Orthorhombic TiVRe from first principles

This crystal was derived from HfVRe (Imma; itself made from HfW2 by substitution) by replacing Hf by Ti.

We optimised the atoms and lattice with plane-wave PBEsol in VASP, keeping the symmetry. For comparison we relaxed it with the machine-learned potential PET-OMAD-S.

Computing times, on virtual CPUs of a shared server
Method | k-points | One run
PBEsol (VASP) | 10×10×10 | 3 min on 2 CPUs
r2SCAN (VASP) | 10×10×10 | 3.7 min on 6 CPUs
PET-OMAD-S | n/a | under 1 s on 1 CPU
One run is the wall time to compute the 6-atom cell from scratch, at fixed geometry with those k-points, plus any analysis of its bands, orbitals and charges, which differs between methods.

The density of states is a broadened average over interpolated bands, and can be 20% or more from the value at the Fermi level itself.

The crystal is orthorhombic (Imma). Its primitive cell in extended XYZ format, in Å:
6
Lattice="3.5552 -2.4983 2.5451 3.5552 2.4983 -2.5451 -3.5552 2.4983 2.5451" pbc="T T T"
V 1.778 1.249 1.273
V 1.778 -1.249 1.273
Ti 0.899 0 3.818
Ti 2.656 2.498 -1.273
Re 3.555 0 0
Re 0 2.498 0

Property | PBEsol | PET-OMAD-S
Formation energy (eV/atom) | −0.292 | −0.242
Volume per atom (Å³) | 15.07 | 15.08
Bulk modulus (GPa) | n/a | 197
Density of states at E_F (states/eV per atom) | 0.50 | n/a

It has no band gap in PBEsol, and the states at the Fermi level are mainly V d and Ti d.

At 0 K, PET-OMAD-S finds no imaginary vibration in a supercell of 48 atoms.